Relaxed structures: TiSnS4

The amount of Al in TiSnS4 was varied, by putting it in place of one Ti atom in cells of 48 and 24 atoms. In each cell the atoms and the lattice relaxed.

TiSnS4 (P-3m1), relaxed in r2SCAN+D3(BJ)-ATM:
{"group": "P-3m1", "cell": {"a": 3.548, "c": 23.519}, "sites": [["S", "2d", "1/3", "2/3", 0.1943], ["S", "2d", "1/3", "2/3", 0.4376], ["S", "2d", "1/3", "2/3", 0.677], ["S", "2d", "1/3", "2/3", 0.9334], ["Sn", "2c", 0, 0, 0.1305], ["Ti", "2c", 0, 0, 0.3803]]}

TiSnS4 (P-3m1), relaxed in HSE06+D3(BJ):
{"group": "P-3m1", "cell": {"a": 3.5, "c": 22.58}, "sites": [["S", "2d", "1/3", "2/3", 0.1964], ["S", "2d", "1/3", "2/3", 0.4396], ["S", "2d", "1/3", "2/3", 0.6797], ["S", "2d", "1/3", "2/3", 0.9361], ["Sn", "2c", 0, 0, 0.1302], ["Ti", "2c", 0, 0, 0.3799]]}

Al substituting for Ti in TiSnS4 (P-3m1), 12.5% Al, spin-polarized, relaxed in r2SCAN+D3(BJ):
{"group": "P3m1", "cell": {"a": 7.106, "c": 23.059}, "sites": [["Al", "1a", 0, 0, 0.6183], ["S", "1b", "1/3", "2/3", 0.0659], ["S", "1b", "1/3", "2/3", 0.3239], ["S", "1b", "1/3", "2/3", 0.5608], ["S", "1b", "1/3", "2/3", 0.8031], ["S", "1c", "2/3", "1/3", 0.1958], ["S", "1c", "2/3", "1/3", 0.44], ["S", "1c", "2/3", "1/3", 0.6775], ["S", "1c", "2/3", "1/3", 0.9331], ["S", "3d", 0.1657, 0.3314, 0.676], ["S", "3d", 0.1666, 0.3332, 0.4401], ["S", "3d", 0.1666, 0.3333, 0.9331], ["S", "3d", 0.1667, 0.3333, 0.1958], ["S", "3d", 0.3329, 0.1664, 0.5621], ["S", "3d", 0.3332, 0.1666, 0.3238], ["S", "3d", 0.3333, 0.1667, 0.8031], ["S", "3d", 0.3333, 0.1667, 0.0659], ["Sn", "1a", 0, 0, 0.1308], ["Sn", "1a", 0, 0, 0.868], ["Sn", "3d", 0.0001, 0.5, 0.868], ["Sn", "3d", 0.5, 0, 0.1308], ["Ti", "1a", 0, 0, 0.382], ["Ti", "3d", 0.0008, 0.5004, 0.6197], ["Ti", "3d", 0.5001, 0.0002, 0.3819]]}

Al substituting for Ti in TiSnS4 (P-3m1), 12.5% Al, spin-polarized, relaxed in rVV10:
{"group": "P3m1", "cell": {"a": 7.235, "c": 22.833}, "sites": [["Al", "1a", 0, 0, 0.6183], ["S", "1b", "1/3", "2/3", 0.0634], ["S", "1b", "1/3", "2/3", 0.3229], ["S", "1b", "1/3", "2/3", 0.5607], ["S", "1b", "1/3", "2/3", 0.8012], ["S", "1c", "2/3", "1/3", 0.1974], ["S", "1c", "2/3", "1/3", 0.4407], ["S", "1c", "2/3", "1/3", 0.6789], ["S", "1c", "2/3", "1/3", 0.9351], ["S", "3d", 0.166, 0.3319, 0.6772], ["S", "3d", 0.1665, 0.333, 0.4407], ["S", "3d", 0.1666, 0.3333, 0.9352], ["S", "3d", 0.1667, 0.3334, 0.1974], ["S", "3d", 0.3333, 0.1666, 0.8011], ["S", "3d", 0.3333, 0.1667, 0.0634], ["S", "3d", 0.3334, 0.1667, 0.3228], ["S", "3d", 0.3336, 0.1668, 0.5621], ["Sn", "1a", 0, 0, 0.1304], ["Sn", "1a", 0, 0, 0.868], ["Sn", "3d", 0.0001, 0.5, 0.868], ["Sn", "3d", 0.5, 0, 0.1303], ["Ti", "1a", 0, 0, 0.3814], ["Ti", "3d", 0, 0.5, 0.3818], ["Ti", "3d", 0.0013, 0.5006, 0.6204]]}

Al substituting for Ti in TiSnS4 (P-3m1), 12.5% Al, spin-polarized, relaxed in r2SCAN+D3(BJ)-ATM:
{"group": "P3m1", "cell": {"a": 7.114, "c": 23.236}, "sites": [["Al", "1a", 0, 0, 0.6182], ["S", "1b", "1/3", "2/3", 0.0665], ["S", "1b", "1/3", "2/3", 0.3245], ["S", "1b", "1/3", "2/3", 0.5611], ["S", "1b", "1/3", "2/3", 0.8035], ["S", "1c", "2/3", "1/3", 0.1954], ["S", "1c", "2/3", "1/3", 0.4398], ["S", "1c", "2/3", "1/3", 0.677], ["S", "1c", "2/3", "1/3", 0.9324], ["S", "3d", 0.1657, 0.3314, 0.6754], ["S", "3d", 0.1666, 0.3332, 0.4398], ["S", "3d", 0.1666, 0.3332, 0.9325], ["S", "3d", 0.1667, 0.3333, 0.1954], ["S", "3d", 0.3328, 0.1664, 0.5624], ["S", "3d", 0.3332, 0.1666, 0.3244], ["S", "3d", 0.3333, 0.1667, 0.0665], ["S", "3d", 0.3333, 0.1667, 0.8035], ["Sn", "1a", 0, 0, 0.1309], ["Sn", "1a", 0, 0, 0.8679], ["Sn", "3d", 0.0001, 0.5, 0.8679], ["Sn", "3d", 0.5, 0, 0.1309], ["Ti", "1a", 0, 0, 0.3821], ["Ti", "3d", 0.0007, 0.5004, 0.6195], ["Ti", "3d", 0.5001, 0.0002, 0.3821]]}

Al substituting for Ti in TiSnS4 (P-3m1), 12.5% Al, spin-polarized, relaxed in HSE06+D3(BJ):
{"group": "P3m1", "cell": {"a": 7.016, "c": 22.279}, "sites": [["Al", "1a", 0, 0, 0.618], ["S", "1b", "1/3", "2/3", 0.0639], ["S", "1b", "1/3", "2/3", 0.3221], ["S", "1b", "1/3", "2/3", 0.5585], ["S", "1b", "1/3", "2/3", 0.801], ["S", "1c", "2/3", "1/3", 0.198], ["S", "1c", "2/3", "1/3", 0.4422], ["S", "1c", "2/3", "1/3", 0.6794], ["S", "1c", "2/3", "1/3", 0.935], ["S", "3d", 0.1659, 0.3317, 0.6778], ["S", "3d", 0.1666, 0.3331, 0.4424], ["S", "3d", 0.1666, 0.3332, 0.9351], ["S", "3d", 0.1667, 0.3333, 0.198], ["S", "3d", 0.3332, 0.1666, 0.3221], ["S", "3d", 0.3333, 0.1667, 0.0639], ["S", "3d", 0.3334, 0.1667, 0.801], ["S", "3d", 0.3334, 0.1667, 0.5598], ["Sn", "1a", 0, 0, 0.1308], ["Sn", "1a", 0, 0, 0.8678], ["Sn", "3d", 0, 0.5, 0.1308], ["Sn", "3d", 0.0001, 0.5001, 0.8679], ["Ti", "1a", 0, 0, 0.3819], ["Ti", "3d", 0.0008, 0.5004, 0.6196], ["Ti", "3d", 0.5, 0, 0.3821]]}

Al substituting for Ti in TiSnS4 (P-3m1), 25% Al, relaxed in r2SCAN+D3(BJ):
24
Lattice="3.5564 0 0 -1.7782 3.08 0 0 0 45.9342" pbc="T T T"
S 1.778 1.027 1.644
Sn 0 0 3.141
S 0 2.053 4.638
S 1.778 1.027 7.599
Ti 0 0 8.936
S 0 2.053 10.278
S 1.778 1.027 13.015
Al 0 0 14.258
S 0 2.053 15.5
S 1.778 1.027 18.256
Sn 0 0 19.754
S 0 2.053 21.255
S 1.778 1.027 24.322
Sn 0 0 25.819
S 0 2.053 27.317
S 1.778 1.027 30.282
Ti 0 0 31.623
S 0 2.053 32.965
S 1.778 1.027 35.853
Ti 0 0 37.194
S 0 2.053 38.536
S 1.778 1.027 41.511
Sn 0 0 43.008
S 0 2.053 44.506

Al substituting for Ti in TiSnS4 (P-3m1), 25% Al, relaxed in rVV10:
24
Lattice="3.6161 0 0 -1.808 3.1316 0 0 0 45.6855" pbc="T T T"
S 1.808 1.044 1.579
Sn 0 0 3.109
S 0 2.088 4.64
S 1.808 1.044 7.518
Ti 0 0 8.863
S 0 2.088 10.214
S 1.808 1.044 12.944
Al 0 0 14.201
S 0 2.088 15.463
S 1.808 1.044 18.131
Sn 0 0 19.666
S 0 2.088 21.201
S 1.808 1.044 24.143
Sn 0 0 25.672
S 0 2.088 27.204
S 1.808 1.044 30.093
Ti 0 0 31.441
S 0 2.088 32.791
S 1.808 1.044 35.654
Ti 0 0 37.002
S 0 2.088 38.353
S 1.808 1.044 41.251
Sn 0 0 42.781
S 0 2.088 44.312

Al substituting for Ti in TiSnS4 (P-3m1), 25% Al, relaxed in r2SCAN+D3(BJ)-ATM:
24
Lattice="3.5592 0 0 -1.7796 3.0824 0 0 0 46.2974" pbc="T T T"
S 1.78 1.027 1.674
Sn 0 0 3.171
S 0 2.055 4.669
S 1.78 1.027 7.677
Ti 0 0 9.014
S 0 2.055 10.357
S 1.78 1.027 13.12
Al 0 0 14.367
S 0 2.055 15.612
S 1.78 1.027 18.402
Sn 0 0 19.9
S 0 2.055 21.402
S 1.78 1.027 24.524
Sn 0 0 26.021
S 0 2.055 27.519
S 1.78 1.027 30.535
Ti 0 0 31.876
S 0 2.055 33.218
S 1.78 1.027 36.148
Ti 0 0 37.489
S 0 2.055 38.831
S 1.78 1.027 41.851
Sn 0 0 43.348
S 0 2.055 44.846
